Relaxed structures: Zr3CN

Superlattices of Zr3CN and Hf3CN were built with (10-10) interfaces. Each has n planes of Zr and then n of Hf, and n was varied. Each stands free: its atoms and lattice relaxed, so the two kinds of layer share one in-plane lattice. The two pure crystals are given unstrained, in the same structure.

Hf3Zr3C2N2 (Pm), 2 + 2 superlattice, relaxed in LDA:
{"group": "Pm", "cell": {"a": 8.614, "b": 3.241, "c": 10.743, "beta": 110.16}, "sites": [["C", "1a", 0.2795, 0, 0.107], ["C", "1a", 0.782, 0, 0.6106], ["C", "1b", 0.0308, 0.5, 0.8608], ["C", "1b", 0.5306, 0.5, 0.3566], ["Hf", "1a", 0.4506, 0, 0.7758], ["Hf", "1a", 0.5486, 0, 0.2225], ["Hf", "1a", 0.998, 0, 0.0001], ["Hf", "1b", 0.2031, 0.5, 0.5262], ["Hf", "1b", 0.3009, 0.5, 0.9738], ["Hf", "1b", 0.7506, 0.5, 0.7505], ["N", "1a", 0.2191, 0, 0.3948], ["N", "1a", 0.7179, 0, 0.8884], ["N", "1b", 0.4699, 0.5, 0.6446], ["N", "1b", 0.967, 0.5, 0.1383], ["Zr", "1a", 0.0542, 0, 0.7234], ["Zr", "1a", 0.5002, 0, 0.5007], ["Zr", "1a", 0.9503, 0, 0.2765], ["Zr", "1b", 0.2475, 0.5, 0.2504], ["Zr", "1b", 0.6973, 0.5, 0.0265], ["Zr", "1b", 0.8019, 0.5, 0.4723]]}
